Relaxed structures: PtAl

The outermost plane of Al on both faces of a (001) film of PtAl was replaced by Ni, Ga or Ge. The film has 12 atoms in its cell. They relaxed, at the in-plane lattice that an earlier step gave it.

A (001) film of PtAl, about 7 Å thick, relaxed in PBEsol (VASP):
12
Lattice="4.8681 0 0 0 4.8681 0 0 0 18.8007" pbc="T T F"
Al 4.07 3.133 6.618
Pt 3.19 0.738 6.674
Al 0.74 0.787 7.277
Pt 1.639 3.232 7.434
Al 3.161 1.695 8.969
Pt 4.145 4.094 9.033
Pt 0.723 1.66 9.768
Al 1.707 4.129 9.832
Pt 3.229 0.798 11.366
Al 4.129 3.221 11.523
Pt 1.678 3.172 12.127
Al 0.798 0.699 12.182

A (001) film of PtAl, about 7 Å thick, with Ni for the outermost Al, spin-polarized, relaxed in PBEsol (VASP):
12
Lattice="4.8681 0 0 0 4.8681 0 0 0 18.565" pbc="T T F"
Pt 3.081 0.576 6.609
Ni 4.034 2.977 6.676
Al 0.635 0.887 7.122
Pt 1.584 3.316 7.423
Al 3.176 1.768 8.747
Pt 4.134 4.156 8.937
Pt 0.734 1.722 9.628
Al 1.692 4.202 9.818
Pt 3.284 0.882 11.142
Al 4.233 3.321 11.443
Ni 0.834 0.543 11.889
Pt 1.787 3.01 11.956

A (001) film of PtAl, about 7 Å thick, with Ga for the outermost Al, relaxed in PBEsol (VASP):
12
Lattice="4.8681 0 0 0 4.8681 0 0 0 18.565" pbc="T T F"
Ga 4.074 3.114 6.43
Pt 3.197 0.717 6.559
Al 0.751 0.798 7.192
Pt 1.647 3.242 7.326
Al 3.163 1.704 8.844
Pt 4.148 4.104 8.919
Pt 0.721 1.67 9.646
Al 1.705 4.138 9.721
Pt 3.221 0.808 11.239
Al 4.117 3.232 11.373
Pt 1.671 3.152 12.006
Ga 0.794 0.68 12.135

A (001) film of PtAl, about 7 Å thick, with Ge for the outermost Al, relaxed in PBEsol (VASP):
12
Lattice="4.8681 0 0 0 4.8681 0 0 0 18.565" pbc="T T F"
Ge 4.051 3.142 6.332
Pt 3.202 0.733 6.557
Al 0.763 0.788 7.23
Pt 1.636 3.224 7.321
Al 3.167 1.708 8.849
Pt 4.14 4.084 8.881
Pt 0.728 1.65 9.684
Al 1.701 4.142 9.716
Pt 3.232 0.79 11.244
Al 4.106 3.222 11.335
Pt 1.666 3.167 12.008
Ge 0.817 0.708 12.233
